Relaxed structures: Ni3AgCu2Au2

In Ni3AgCu2Au2, every Ni atom was replaced by Co or Pd. Each began in the structure of Ni3AgCu2Au2, and the atoms and the lattice relaxed within its symmetry.

Ni3AgCu2Au2 (R3m), unstable to distortion according to a learned potential, relaxed in PBEsol:
{"group": "R3m", "cell": {"a": 4.199, "c": 20.555}, "sites": [["Ag", "3a", 0, 0, 0.2498], ["Au", "3a", 0, 0, 0.0008], ["Au", "3a", 0, 0, 0.4994], ["Cu", "3a", 0, 0, 0.378], ["Cu", "3a", 0, 0, 0.6283], ["Ni", "3a", 0, 0, 0.1227], ["Ni", "3a", 0, 0, 0.7518], ["Ni", "3a", 0, 0, 0.8692]]}

Pd3AgCu2Au2 (R3m), held on the lattice of Ni3AgCu2Au2, relaxed in PBEsol:
{"group": "R3m", "cell": {"a": 4.199, "c": 20.555}, "sites": [["Ag", "3a", 0, 0, 0.2568], ["Au", "3a", 0, 0, 0.0007], ["Au", "3a", 0, 0, 0.4997], ["Cu", "3a", 0, 0, 0.3779], ["Cu", "3a", 0, 0, 0.6228], ["Pd", "3a", 0, 0, 0.1259], ["Pd", "3a", 0, 0, 0.7428], ["Pd", "3a", 0, 0, 0.8734]]}
